Crystal record: ErMn12C6 (R-3m)

The starting structure is that of YCo12B6 (R-3m), with Y replaced by Er, Co replaced by Mn, and B replaced by C.

Method
VASP relaxed the atoms and the lattice in PBE, with PBE PAW potentials (C, Mn_pv, Er_3), a 520 eV cutoff, Gaussian smearing of 0.1 eV and 5×5×5 k-points along the computed cell's own vectors. The spins are collinear and spin–orbit coupling is left out, so no moment has an orbital part. An atom's moment is the part within a sphere round it, so the atoms' moments needn't add up to the cell's. In a test, such moments on V to Ni lay typically 0.2 to 0.4 μB from measured ordered moments. In a test, a search of spin orders like the one below ended with antiparallel spins for three in four known antiferromagnets, and with parallel ones for seven in eight ferromagnets.

Computing times, on virtual CPUs of a shared server
Method | k-points | Work | Runs | Total CPU time
PBE (VASP) | 5×5×5 | 1 cell of 19 atoms, relaxed | 4 | 4.8 h
A total includes any relaxation, mostly from another method's geometry, and further runs for band edges, spin states, other properties or references, whose cells and meshes can differ.

The 4f electrons of Er are frozen in the core, as in Er³⁺, so no computed moment includes theirs. By Hund's rules the free ion has 9 μB, from spin and orbit together, and a crystal's field can lower that. The PBE formation energy is against the pure elements, each relaxed by the same method, and has no fitted corrections. In a test on known compounds, such values lay typically 0.05 eV per atom from measured enthalpies, and over 0.18 in one case of ten. It doesn't show whether the crystal is stable against other compounds.

Structure
The crystal is trigonal (R-3m). Its 19-atom cell in fractional coordinates:
a, b, c = 5.905, 5.905, 5.905 Å; α, β, γ = 103.28°, 103.28°, 103.28°
C 0.3264 0.7719 0.7719
C 0.7719 0.3264 0.7719
C 0.7719 0.7719 0.3264
C 0.6736 0.2281 0.2281
C 0.2281 0.6736 0.2281
C 0.2281 0.2281 0.6736
Mn 0.8667 0.5 0.1333
Mn 0.1333 0.8667 0.5
Mn 0.5 0.1333 0.8667
Mn 0.8667 0.1333 0.5
Mn 0.5 0.8667 0.1333
Mn 0.1333 0.5 0.8667
Mn 0.8111 0.5402 0.5402
Mn 0.5402 0.8111 0.5402
Mn 0.5402 0.5402 0.8111
Mn 0.1889 0.4598 0.4598
Mn 0.4598 0.1889 0.4598
Mn 0.4598 0.4598 0.1889
Er 0 0 0

Spin moments in μB, without the 4f electrons of Er, in the same order of atoms:
PBE: −0.07 −0.07 −0.07 −0.07 −0.07 −0.07 0.80 0.80 0.80 0.80 0.80 0.80 0.90 0.90 0.90 0.90 0.90 0.90 −0.10

Results
Net spin moment of the 19-atom cell, without the 4f electrons of Er: PBE gives 9.80 μB
Formation energy: PBE gives −0.067 eV/atom
Volume: PBE gives 9.80 Å³ per atom

In PBE the state given has parallel spins, and no gap or one of under 0.1 eV. Its spins started with sizes of 4 μB on Mn. The crystal was first relaxed from a start with parallel spins, and two other patterns of signs were then tried at that geometry. The first state is the one given. The nearest other had antiparallel spins that don't cancel, with a net moment of 0.30 μB for this cell, and lay 17 meV per atom of Mn above it. An order that wasn't tried may lie lower. The relaxation kept the symmetry of the atoms and their starting spins. Any distortions of under 0.02 Å were then averaged out.